Relaxed structures: EuAg4Sb2

The amount of Au in EuAg4Sb2 was varied, by putting it in place of one Ag atom (6-fold site) in cells of 28 and 7 atoms. In each cell the atoms and the lattice relaxed.

EuAg4Sb2 (R-3m), spin-polarized, relaxed in PBE (VASP):
{"group": "R-3m", "cell": {"a": 4.753, "c": 24.641}, "sites": [["Ag", "6c", 0, 0, 0.1436], ["Ag", "6c", 0, 0, 0.4335], ["Eu", "3a", 0, 0, 0], ["Sb", "6c", 0, 0, 0.2596]]}

Au substituting for Ag (6-fold site) in EuAg4Sb2 (R-3m), 25% Au, spin-polarized, relaxed in PBE (VASP):
7
Lattice="-2.3733 4.1107 0 2.3733 4.1107 0 2.3733 -1.3702 -8.2804" pbc="T T T"
Sb 2.373 4.111 -6.462
Ag 2.373 1.37 -5.827
Ag 0 2.74 -4.787
Ag 2.373 4.111 -3.614
Au 0 5.481 -2.2
Sb 0 2.74 -1.933
Eu 2.373 4.111 -0.018
